Relaxed structures: ZrO2

One point defect at a time was put into ZrO2: O vacancy (4-fold site); O vacancy (3-fold site); O interstitial. The perfect cell has 24 atoms. Its lattice was held, and the atoms relaxed.

A neutral O interstitial in ZrO2 (Pca21), 24-atom cell, relaxed in r2SCAN:
25
Lattice="0 5.0729 5.0984 0 -5.0729 5.0984 5.2868 -5.0729 0" pbc="T T T"
O 0.646 -0.382 0.619
Zr 5.094 -3.709 1.229
Zr 2.372 -1.373 1.336
O 1.158 -2.647 2.544
O 3.854 -2.232 2.54
O 4.542 -4.639 3.037
O 1.869 -0.402 3.302
Zr 2.727 -3.59 3.668
Zr 0.017 -1.245 3.887
O 3.993 -7.462 5.127
O 3.252 -5.023 5.096
O 1.377 -2.734 5.076
O 4.011 -2.431 5.096
O 1.361 2.341 5.1
O 0.541 -0.36 5.749
O 3.255 0.363 5.712
O 3.185 -4.524 6.45
Zr 5.138 -3.666 6.449
Zr 2.423 -1.365 6.364
O 1.185 -2.706 7.649
O 3.831 -2.256 7.683
O 1.848 -0.272 8.121
O 4.627 -4.605 8.429
Zr 2.772 -3.712 8.935
Zr 0.142 -1.331 8.934

A neutral O interstitial in ZrO2 (Pca21), 24-atom cell, relaxed in PBEsol:
25
Lattice="0 5.0501 5.0704 0 -5.0501 5.0704 5.2565 -5.0501 0" pbc="T T T"
O 0.637 -0.39 0.62
Zr 5.06 -3.688 1.214
Zr 2.357 -1.371 1.322
O 1.152 -2.639 2.529
O 3.848 -2.215 2.521
O 4.524 -4.61 3.027
O 1.871 -0.415 3.294
Zr 2.718 -3.57 3.637
Zr 0.022 -1.245 3.859
O 1.358 -2.733 5.046
O 3.954 -7.416 5.098
O 3.236 -4.985 5.074
O 3.973 -2.413 5.068
O 1.34 2.322 5.068
O 0.537 -0.374 5.728
O 3.231 0.377 5.692
Zr 2.405 -1.363 6.318
O 3.16 -4.502 6.432
Zr 5.103 -3.651 6.407
O 1.188 -2.7 7.606
O 3.816 -2.241 7.637
O 1.847 -0.281 8.086
O 4.607 -4.573 8.391
Zr 2.755 -3.689 8.878
Zr 0.146 -1.327 8.879
